Crystal record: Pb3Ge8C (Pm)

Pb3Ge8C was derived from Sn3Ge8C (Pm; itself made from Ge by substitution) by replacing Sn by Pb.

How was it computed?
We optimised the atoms and lattice with plane-wave LDA in GPAW, keeping the symmetry. For comparison we relaxed it with the machine-learned potential PET-OMat-S and revTPSS (VASP).

Computing times, on virtual CPUs of a shared server
Method | k-points | One run
LDA (GPAW) | 4×7×3 | 4.2 min on 2 CPUs
revTPSS (VASP) | 4×7×3 | not given
PET-OMat-S | n/a | under 1 s on 1 CPU
One run is the wall time to compute the 12-atom cell from scratch, at fixed geometry with those k-points, plus any analysis of its bands, orbitals and charges, which differs between methods.

The density of states is a broadened average over interpolated bands, and can be 20% or more from the value at the Fermi level itself. The formation energy's elemental references include diamond-cubic C.

Where are the atoms?
data_Pb3Ge8C
_symmetry_space_group_name_H-M 'Pm'
_symmetry_Int_Tables_number 6
_cell_length_a 7.362
_cell_length_b 3.993
_cell_length_c 9.755
_cell_angle_alpha 90
_cell_angle_beta 97.63
_cell_angle_gamma 90
loop_
_atom_site_label
_atom_site_fract_x
_atom_site_fract_y
_atom_site_fract_z
C1 0.9079 0.5 0.5477
Ge1 0.9639 0 0.9997
Ge2 0.0961 0.5 0.9102
Ge3 0.8774 0.5 0.3454
Ge4 0.0196 0 0.2547
Ge5 0.1391 0.5 0.6652
Ge6 0.3223 0 0.6278
Ge7 0.3564 0 0.3742
Ge8 0.5287 0.5 0.3055
Pb1 0.4414 0.5 0.0308
Pb2 0.6083 0 0.8633
Pb3 0.7388 0 0.5755

What does the calculation predict?
Property | LDA | PET-OMat-S | revTPSS
Formation energy (eV/atom) | 0.362 | 0.333 | 0.367
Volume per atom (Å³) | 23.69 | 25.76 | 24.77
Bulk modulus (GPa) | n/a | 46 | n/a
Density of states within 0.4 eV of E_F (states/eV per atom) | 0.30 | n/a | 0.32

It has no band gap in LDA, and the states at the Fermi level are mainly Ge p and Pb p.

What is known of its stability?
At 0 K, PET-OMat-S finds a vibration that is very soft or unstable. In LDA it is unstable against its elements.